Relaxed structures: Nb2MoGe6

Films of Nb2MoGe6 with (001) faces were cut to different thicknesses. Each has the bulk's composition, and bare surfaces. Indices refer to the conventional cell of the ordered crystal (C222). On the hexagonal axes of the simpler crystal in which Nb and Mo aren't told apart, (001) is of the type {0001}. The in-plane lattice was held at the bulk's, and all atoms relaxed.

Nb2MoGe6 (C222), relaxed in PBEsol:
{"group": "C222", "cell": {"a": 4.885, "b": 8.524, "c": 6.714}, "sites": [["Ge", "4g", 0, 0.3342, 0], ["Ge", "8l", 0.2474, 0.4193, 0.3306], ["Mo", "2a", 0, 0, 0], ["Nb", "4k", 0.25, 0.25, 0.6648]]}

The (001) surface of Nb2MoGe6 (C222), 6.7 Å film, relaxed in r2SCAN:
9
Lattice="4.9504 0.0033 0 -2.4448 4.2662 0 0 0 17.5009" pbc="T T F"
Ge 0.081 1.311 6.406
Ge 2.424 2.958 6.406
Nb 2.475 0.002 6.613
Mo 0 0 8.75
Ge 2.541 1.456 8.75
Ge -0.035 2.813 8.75
Nb 1.253 2.135 10.888
Ge 3.778 0.596 11.095
Ge -1.272 3.673 11.095

The (001) surface of Nb2MoGe6 (C222), 6.7 Å film, relaxed in PBEsol:
9
Lattice="4.9123 0 0 -2.4288 4.2382 0 0 0 17.5009" pbc="T T F"
Ge 0.059 1.326 6.422
Ge 2.424 2.912 6.422
Nb 2.456 0 6.611
Mo 0 0 8.75
Ge 2.509 1.438 8.75
Ge -0.026 2.8 8.75
Nb 1.242 2.119 10.889
Ge 3.738 0.619 11.078
Ge -1.255 3.619 11.078

The (001) surface of Nb2MoGe6 (C222), 13.4 Å film, relaxed in r2SCAN:
18
Lattice="4.9504 0.0033 0 -2.4448 4.2662 0 0 0 24.2155" pbc="T T F"
Ge 0.035 1.272 6.364
Ge 2.471 2.997 6.364
Nb 2.475 0.002 6.61
Ge 2.507 1.492 8.688
Ge -0.001 2.778 8.688
Mo 0 0 8.813
Ge 3.71 0.751 10.956
Nb 1.253 2.135 10.994
Ge -1.204 3.518 10.956
Nb 2.475 0.002 13.221
Ge -0.018 1.448 13.259
Ge 2.524 2.821 13.259
Mo 0 0 15.403
Ge 2.554 1.409 15.528
Ge -0.049 2.861 15.528
Nb 1.253 2.135 17.606
Ge 3.835 0.616 17.852
Ge -1.329 3.653 17.852

The (001) surface of Nb2MoGe6 (C222), 13.4 Å film, relaxed in PBEsol:
18
Lattice="4.9123 0 0 -2.4288 4.2382 0 0 0 24.2155" pbc="T T F"
Ge 0.032 1.298 6.396
Ge 2.452 2.941 6.396
Nb 2.456 0 6.613
Ge 2.483 1.47 8.702
Ge 0.001 2.769 8.702
Mo 0 0 8.817
Ge 3.681 0.736 10.963
Nb 1.242 2.119 10.996
Ge -1.197 3.502 10.963
Nb 2.456 0 13.22
Ge -0.012 1.435 13.253
Ge 2.496 2.804 13.253
Mo 0 0 15.398
Ge 2.523 1.399 15.514
Ge -0.04 2.839 15.514
Nb 1.242 2.119 17.603
Ge 3.777 0.629 17.819
Ge -1.293 3.61 17.819

The (001) surface of Nb2MoGe6 (C222), 20.1 Å film, relaxed in r2SCAN:
27
Lattice="4.9504 0.0033 0 -2.4448 4.2662 0 0 0 30.9302" pbc="T T F"
Ge 0.035 1.273 6.35
Ge 2.471 2.996 6.35
Nb 2.475 0.002 6.6
Ge 2.505 1.495 8.674
Ge 0 2.774 8.674
Mo 0 0 8.807
Ge 3.698 0.749 10.932
Ge -1.192 3.521 10.932
Nb 1.253 2.135 10.991
Nb 2.475 0.002 13.207
Ge -0.031 1.415 13.229
Ge 2.536 2.855 13.229
Mo 0 0 15.465
Ge 2.494 1.429 15.465
Ge 0.011 2.84 15.465
Ge 3.745 0.745 17.701
Nb 1.253 2.135 17.723
Ge -1.24 3.525 17.701
Nb 2.475 0.002 19.939
Ge -0.01 1.457 19.998
Ge 2.516 2.812 19.998
Mo 0 0 22.123
Ge 2.557 1.406 22.256
Ge -0.051 2.864 22.256
Nb 1.253 2.135 24.33
Ge 3.835 0.617 24.58
Ge -1.329 3.652 24.58

The (001) surface of Nb2MoGe6 (C222), 20.1 Å film, relaxed in PBEsol:
27
Lattice="4.9123 0 0 -2.4288 4.2382 0 0 0 30.9302" pbc="T T F"
Ge 0.03 1.299 6.392
Ge 2.454 2.94 6.392
Nb 2.456 0 6.612
Ge 2.481 1.472 8.697
Ge 0.003 2.766 8.697
Mo 0 0 8.821
Ge 3.671 0.734 10.949
Ge -1.187 3.504 10.949
Nb 1.242 2.119 11.001
Nb 2.456 0 13.214
Ge -0.024 1.405 13.235
Ge 2.507 2.833 13.235
Mo 0 0 15.465
Ge 2.473 1.417 15.465
Ge 0.011 2.821 15.465
Ge 3.712 0.731 17.695
Nb 1.242 2.119 17.717
Ge -1.229 3.507 17.695
Nb 2.456 0 19.93
Ge -0.006 1.443 19.981
Ge 2.49 2.796 19.981
Mo 0 0 22.109
Ge 2.524 1.396 22.233
Ge -0.041 2.842 22.233
Nb 1.242 2.119 24.318
Ge 3.777 0.631 24.539
Ge -1.293 3.607 24.539
